Crystal record: HoMn4As12 (Im-3)

The starting structure is that of NdOs4As12 (Im-3), with Nd replaced by Ho, and Os replaced by Mn.

VASP relaxed the atoms and the lattice in PBE, with PBE PAW potentials (Mn_pv, As, Ho_3), a 520 eV cutoff, Gaussian smearing of 0.1 eV and 5×5×5 k-points along the computed cell's own vectors. The spins are collinear and spin–orbit coupling is left out, so no moment has an orbital part. An atom's moment is the part within a sphere round it, so the atoms' moments needn't add up to the cell's. In a test, such moments on V to Ni lay typically 0.2 to 0.4 μB from measured ordered moments. In a test, a search of spin orders like the one below ended with antiparallel spins for three in four known antiferromagnets, and with parallel ones for seven in eight ferromagnets.

Computing times, on virtual CPUs of a shared Intel Xeon server
Method | k-points | Work | Runs | Total CPU time
PBE (VASP) | 5×5×5 | 1 cell of 17 atoms, relaxed | 4 | 70 min
A total includes any relaxation, mostly from another method's geometry, and further runs for band edges, spin states, other properties or references, whose cells and meshes can differ.

The 4f electrons of Ho are frozen in the core, as in Ho³⁺, so no computed moment includes theirs. By Hund's rules the free ion has 10 μB, from spin and orbit together, and a crystal's field can lower that. The PBE formation energy is against the pure elements, each relaxed by the same method, and has no fitted corrections. In a test on known compounds, such values lay typically 0.05 eV per atom from measured enthalpies, and over 0.18 in one case of ten. It doesn't show whether the crystal is stable against other compounds.

The crystal is cubic, Im-3 (No. 204), with a = 8.465 Å. These and the sites are of the conventional cell, and the computed one has 17 atoms.

Element | Site | Position | Spin moment in PBE, without the 4f electrons of Ho (μB)
Mn | 8c | 1/4, 1/4, 1/4 | 1.52
As | 24g | 0, 0.1522, 0.3403 | −0.05
Ho | 2a | 0, 0, 0 | −0.23

Net spin moment of the 17-atom cell, without the 4f electrons of Ho: PBE gives 4.98 μB
Formation energy: PBE gives −0.270 eV/atom
Volume: PBE gives 17.84 Å³ per atom

In PBE the state given has parallel spins, and no gap or one of under 0.1 eV. Its spins started with sizes of 4 μB on Mn. The crystal was first relaxed from a start with parallel spins, and two other patterns of signs were then tried at that geometry. The first state is the one given. The nearest other had antiparallel spins that don't cancel, with a net moment of 2.92 μB for this cell, and lay 41 meV per atom of Mn above it. An order that wasn't tried may lie lower. The relaxation kept the symmetry of the atoms and their starting spins. Any distortions of under 0.02 Å were then averaged out.